Crystal record: Pd2ZrSi2 (I4/mmm)

This crystal was modelled from Fe2ZrSi2 (I4/mmm) by replacing Fe by Pd.

We optimised the atoms and lattice with plane-wave PBEsol in VASP, keeping the symmetry. For comparison we relaxed it with the machine-learned potential PET-OMAD-S and LDA (GPAW).

Computing times, on virtual CPUs of a shared Intel Xeon server
Method | k-points | One run
PBEsol (VASP) | 10×10×10 | not given
LDA (GPAW) | 10×10×10 | 3 min on 6 CPUs
r2SCAN+rVV10 (VASP) | 10×10×10 | not given
PET-OMAD-S | n/a | under 1 s on 1 CPU
One run is the wall time to compute the 5-atom cell from scratch, at fixed geometry with those k-points, plus any analysis of its bands, orbitals and charges, which differs between methods.

The thermal expansion is from quasi-harmonic theory to first order, for the perfect crystal. Against 85 measured crystals, PBEsol's mean coefficient was typically 8% off in insulators and 12% in metals, mostly too low, and one time in ten a quarter off or more. The phonons were computed in supercells, with k-meshes of their own and a smearing of 0.3 eV. The learned potential's expansion is only a rough guide: typically 10% off PBEsol's, and at times a third or more. A metal's electrons add a small part, which the learned potential leaves out. The heat capacity is that of harmonic phonons and any free electrons at the static lattice, with the work of expansion. Against 97 measured crystals, PBEsol's heat capacity was typically 1.5% off, and one time in ten 5% or more.

The crystal is tetragonal (I4/mmm). Its primitive cell in fractional coordinates:
a, b, c = 3.906, 3.906, 5.798 Å; α, β, γ = 109.68°, 109.68°, 90°
Si 0.6114 0.6114 0.2227
Si 0.3886 0.3886 0.7773
Pd 0.75 0.25 0.5
Pd 0.25 0.75 0.5
Zr 0 0 0

Property | Method and value
Formation energy (eV/atom) | PBEsol gives −0.870
Volume per atom (Å³) | PBEsol gives 15.56, PET-OMAD-S gives 15.47, LDA gives 15.23
Mean linear thermal expansion coefficient at 300 K (10⁻⁶/K) | PBEsol gives 9.32, PET-OMAD-S gives 10.07
Heat capacity at constant pressure at 300 K (J/(K·mol of atoms)) | PBEsol gives 23.2, PET-OMAD-S gives 22.8

It has no band gap in PBEsol, and the states at the Fermi level are mainly Pd d and Zr d.

At 0 K, PBEsol finds no imaginary vibration at the zone centre.